Orthorhombic VRuIrPt from first principles

VRuIrPt was built from VFeIrPt (Pmmm) by replacing Fe by Ru.

How was it computed?
PBEsol: plane-wave DFT (our DFT code), gave the structure
HSE06: hybrid DFT (VASP), at the PBEsol geometry
MACE-MPA-0: machine-learned potential, relaxed for itself

Computing times, on virtual CPUs of a shared AMD EPYC server
Method | k-points | One run
PBEsol (our DFT code) | 9×9×9 | 21 s on 1 CPU
r2SCAN (our DFT code) | 9×9×9 | 22 s on 1 CPU
r2SCAN-L (VASP) | 9×9×9 | not given
HSE06 (VASP) | 8×8×8 | not given
RPA@PBEsol (VASP) | n/a | not given
MACE-MPA-0 | n/a | under 1 s on 1 CPU
PBEsol+DMFT (w2dynamics) | 12×12×12 | not given
One run is the wall time to compute the 4-atom cell from scratch, at fixed geometry with those k-points, plus any analysis of its bands, orbitals and charges, which differs between methods. HSE06 (VASP) takes its exact exchange from every second k-point along each axis. The RPA's time for a cell covers about twenty starts of its program, on the primitive cell and several k-meshes, which count as one run. DMFT's k-points and times are for primitive cells, which can have fewer atoms, and one run covers its bands and all the iterations of its loop.

HSE06 tends to make a metal's bands too wide and its moments too large, so a GGA is often nearer to measurement. The density of states is a broadened average over interpolated bands, and can be 20% or more from the value at the Fermi level itself.

Where are the atoms?
The crystal is orthorhombic, Pmmm (No. 47), with a = 3.752 Å, b = 3.797 Å, c = 3.842 Å. Its sites are V 1a (0, 0, 0); Ru 1f (1/2, 1/2, 0); Ir 1d (1/2, 0, 1/2); Pt 1g (0, 1/2, 1/2).

What does the calculation predict?
Formation energy (eV/atom): PBEsol gives −0.408, MACE-MPA-0 gives −0.394
Volume per atom (Å³): PBEsol gives 13.68, MACE-MPA-0 gives 14.25
Bulk modulus (GPa): PBEsol gives 322, MACE-MPA-0 gives 306
Density of states at E_F (states/eV per atom): PBEsol gives 0.54, HSE06 gives 0.31
Shear modulus (GPa): PBEsol gives 209, MACE-MPA-0 gives 180
Debye temperature from elasticity (K): PBEsol gives 493, MACE-MPA-0 gives 462

It has no band gap in PBEsol, and the states at the Fermi level are mainly V d and Ru d. It has none in HSE06 either. Local-orbital vdW-DF2 in the program SIESTA disagrees on the volume per atom, giving 15.31 Å³. The hybrid HSE06 in our DFT code has no result, as its electronic state failed the program's own checks. The hybrid HISS in our DFT code has no result, as its electronic state failed the program's own checks. Dynamical mean-field theory (PBEsol+DMFT in w2dynamics; U = 4.7 eV and J = 0.62 eV on Ru d; U = 4.9 eV and J = 0.64 eV on V d) describes the paramagnet at 600 K. Such results depend on U and J. The paramagnet is a Fermi liquid. It has a mass enhancement of 1.2 and no large unscreened d moment.

What is known of its stability?
At 0 K, PBEsol finds no imaginary vibration at the zone centre, though local-orbital vdW-DF2 in the program SIESTA finds it unstable, with imaginary vibration at the zone centre (down to 69i cm⁻¹). The RPA's numerical error is about 5 meV per atom in a crystal with a clear gap and 15 in one without (40 in a magnetic metal), or at times three times that, so it doesn't resolve smaller differences. In RPA@PBEsol (VASP), at the PBEsol geometry and so with some strain energy, this crystal's formation energy from the elements is −0.432 eV/atom.